Relaxed structures: LaLuSc2Se6

A uniaxial stress strained LaLuSc2Se6 along [1-100]. Positive strain is tensile. The atoms and the rest of the lattice relaxed, so that the only stress is the imposed one.

LaLuSc2Se6 (P3m1), -1.5% uniaxial strain along [1-100], relaxed in PBEsol (GPAW):
{"group": "Cm", "cell": {"a": 7.5, "b": 4.49, "c": 14.672, "beta": 91.19}, "sites": [["La", "2a", 0.1682, 0.5, 0.3928], ["Lu", "2a", 0.1714, 0.5, 0.8869], ["Sc", "2a", 0.3225, 0, 0.1178], ["Sc", "2a", 0.3308, 0, 0.6294], ["Se", "2a", 0.0071, 0, 0.9971], ["Se", "2a", 0.0075, 0, 0.5126], ["Se", "2a", 0.1649, 0.5, 0.1639], ["Se", "2a", 0.1724, 0.5, 0.6766], ["Se", "2a", 0.3254, 0, 0.3052], ["Se", "2a", 0.3299, 0, 0.8177]]}

LaLuSc2Se6 (P3m1), -3% uniaxial strain along [1-100], relaxed in PBEsol (GPAW):
{"group": "Cm", "cell": {"a": 7.387, "b": 4.583, "c": 14.669, "beta": 92.4}, "sites": [["La", "2a", 0.1684, 0.5, 0.3926], ["Lu", "2a", 0.1754, 0.5, 0.8856], ["Sc", "2a", 0.3133, 0, 0.1201], ["Sc", "2a", 0.3305, 0, 0.6307], ["Se", "2a", 0.0138, 0, 0.995], ["Se", "2a", 0.014, 0, 0.5118], ["Se", "2a", 0.1635, 0.5, 0.1643], ["Se", "2a", 0.1797, 0.5, 0.6764], ["Se", "2a", 0.3158, 0, 0.306], ["Se", "2a", 0.3255, 0, 0.8174]]}

LaLuSc2Se6 (P3m1), -4.5% uniaxial strain along [1-100], relaxed in PBEsol (GPAW):
{"group": "Cm", "cell": {"a": 7.275, "b": 4.681, "c": 14.695, "beta": 93.7}, "sites": [["La", "2a", 0.1685, 0.5, 0.392], ["Lu", "2a", 0.1791, 0.5, 0.8837], ["Sc", "2a", 0.305, 0, 0.1231], ["Sc", "2a", 0.3307, 0, 0.6328], ["Se", "2a", 0.0206, 0, 0.9923], ["Se", "2a", 0.0209, 0, 0.5107], ["Se", "2a", 0.1627, 0.5, 0.1649], ["Se", "2a", 0.1879, 0.5, 0.6767], ["Se", "2a", 0.3049, 0, 0.3069], ["Se", "2a", 0.3197, 0, 0.817]]}

LaLuSc2Se6 (P3m1), -4.5% uniaxial strain along [1-100], other dimensions held, relaxed in PBEsol (GPAW):
{"group": "Cm", "cell": {"a": 7.271, "b": 4.396, "c": 14.723, "beta": 90.0}, "sites": [["La", "2a", 0.1663, 0.5, 0.3936], ["Lu", "2a", 0.1684, 0.5, 0.8891], ["Sc", "2a", 0.3269, 0, 0.1138], ["Sc", "2a", 0.3342, 0, 0.6261], ["Se", "2a", 0.0031, 0, 0.9989], ["Se", "2a", 0.0061, 0, 0.5139], ["Se", "2a", 0.1682, 0.5, 0.1663], ["Se", "2a", 0.1752, 0.5, 0.6793], ["Se", "2a", 0.3241, 0, 0.3027], ["Se", "2a", 0.3273, 0, 0.8162]]}
